Computed properties of In3Al2BN6 (P31m)

In3Al2BN6 was derived from InAlN2 (P3m1; itself made from InN by substitution) by replacing 33.3% of the Al by Ga in an ordered pattern, then replacing Ga by B.

VASP relaxed the cell in PBEsol, with PBE PAW potentials (B, N, Al, In_d), a 520 eV cutoff, Gaussian smearing of 0.02 eV. That geometry also served for the hybrid HSE06@PBE (GPAW). A copy was also relaxed with the machine-learned potential PET-OMat-S.

Computing times, on virtual CPUs of a shared server
Method | k-points | One run
PBEsol (VASP) | 5×5×5 | not given
HSE06@PBE (GPAW) | 3×3×3 | 2.6 min on 4 CPUs
PET-OMat-S | n/a | under 1 s on 1 CPU
One run is the wall time to compute the 12-atom cell from scratch, at fixed geometry with those k-points, plus any analysis of its bands, orbitals and charges, which differs between methods.

{"space_group": "P31m (No. 157)", "abc_angstrom": [5.57, 5.57, 5.343], "angles": [90, 90, 120], "sites": [["N", "3c", 0, 0.7056, 0.9113], ["N", "1a", 0, 0, 0.2967], ["N", "2b", 0.3333, 0.6667, 0.3516], ["B", "1a", 0, 0, 0.0111], ["Al", "2b", 0.3333, 0.6667, 0.007], ["In", "3c", 0, 0.681, 0.507]]}

Property | Method and value
Band gap (eV) | PBEsol gives 0.83, HSE06@PBE gives 1.95
Formation energy (eV/atom) | PBEsol gives −0.436, PET-OMat-S gives −0.353
Volume per atom (Å³) | PBEsol gives 11.96, PET-OMat-S gives 12.31
Bulk modulus (GPa) | PET-OMat-S gives 160
Harmonic-mean electron mass (m_e) | PBEsol gives 0.148
Harmonic-mean hole mass (m_e) | PBEsol gives 0.38

In PBEsol the gap is direct; the valence edge is mainly N p; the conduction edge is mainly N s and In s.

At 0 K, PET-OMat-S finds no imaginary vibration in a supercell of 24 atoms.